Relaxed structures: TaS2

The amount of Cr in TaS2 was varied, by putting it in place of one Ta atom in cells of 27 and 12 atoms. In each cell the atoms and the lattice relaxed.

TaS2 (P-3m1), relaxed in optB88-vdW (SIESTA):
{"group": "P-3m1", "cell": {"a": 3.382, "c": 5.885}, "sites": [["S", "2d", "1/3", "2/3", 0.2611], ["Ta", "1a", 0, 0, 0]]}

Cr substituting for Ta in TaS2 (P-3m1), 11.1% Cr, spin-polarized, relaxed in r2SCAN+rVV10 (our DFT code):
{"group": "R-3m", "cell": {"a": 10.123, "c": 17.801}, "sites": [["Cr", "3a", 0, 0, 0], ["S", "18h", 0.1083, 0.2166, 0.9169], ["S", "18h", 0.1094, 0.5547, 0.9157], ["S", "18h", 0.1107, 0.2215, 0.5819], ["Ta", "6c", 0, 0, 0.3327], ["Ta", "18f", 0, 0.3299, 0]]}

Cr substituting for Ta in TaS2 (P-3m1), 11.1% Cr, spin-polarized, relaxed in rVV10 (our DFT code):
{"group": "R-3m", "cell": {"a": 10.227, "c": 17.785}, "sites": [["Cr", "3a", 0, 0, 0], ["S", "18h", 0.1077, 0.2154, 0.9152], ["S", "18h", 0.1091, 0.5546, 0.9147], ["S", "18h", 0.1109, 0.2217, 0.5805], ["Ta", "6c", 0, 0, 0.3325], ["Ta", "18f", 0, 0.3282, 0]]}

Cr substituting for Ta in TaS2 (P-3m1), 11.1% Cr, spin-polarized, relaxed in optB88-vdW (SIESTA):
{"group": "R-3m", "cell": {"a": 10.146, "c": 17.601}, "sites": [["Cr", "3a", 0, 0, 0], ["S", "18h", 0.1079, 0.2157, 0.9142], ["S", "18h", 0.1091, 0.5545, 0.9142], ["S", "18h", 0.1109, 0.2218, 0.5797], ["Ta", "6c", 0, 0, 0.3326], ["Ta", "18f", 0, 0.3279, 0]]}

Cr substituting for Ta in TaS2 (P-3m1), 25% Cr, spin-polarized, relaxed in r2SCAN+rVV10 (our DFT code):
{"group": "P-3m1", "cell": {"a": 6.769, "c": 5.881}, "sites": [["Cr", "1a", 0, 0, 0], ["S", "2d", "1/3", "2/3", 0.2566], ["S", "6i", 0.1636, 0.3272, 0.7523], ["Ta", "3e", 0, 0.5, 0]]}

Cr substituting for Ta in TaS2 (P-3m1), 25% Cr, spin-polarized, relaxed in rVV10 (our DFT code):
{"group": "P-3m1", "cell": {"a": 6.829, "c": 5.87}, "sites": [["Cr", "1a", 0, 0, 0], ["S", "2d", "1/3", "2/3", 0.2618], ["S", "6i", 0.1631, 0.3262, 0.7485], ["Ta", "3e", 0, 0.5, 0]]}

Cr substituting for Ta in TaS2 (P-3m1), 25% Cr, spin-polarized, relaxed in optB88-vdW (SIESTA):
{"group": "P-3m1", "cell": {"a": 6.77, "c": 5.819}, "sites": [["Cr", "1a", 0, 0, 0], ["S", "2d", "1/3", "2/3", 0.2637], ["S", "6i", 0.1634, 0.3267, 0.7461], ["Ta", "3e", 0, 0.5, 0]]}
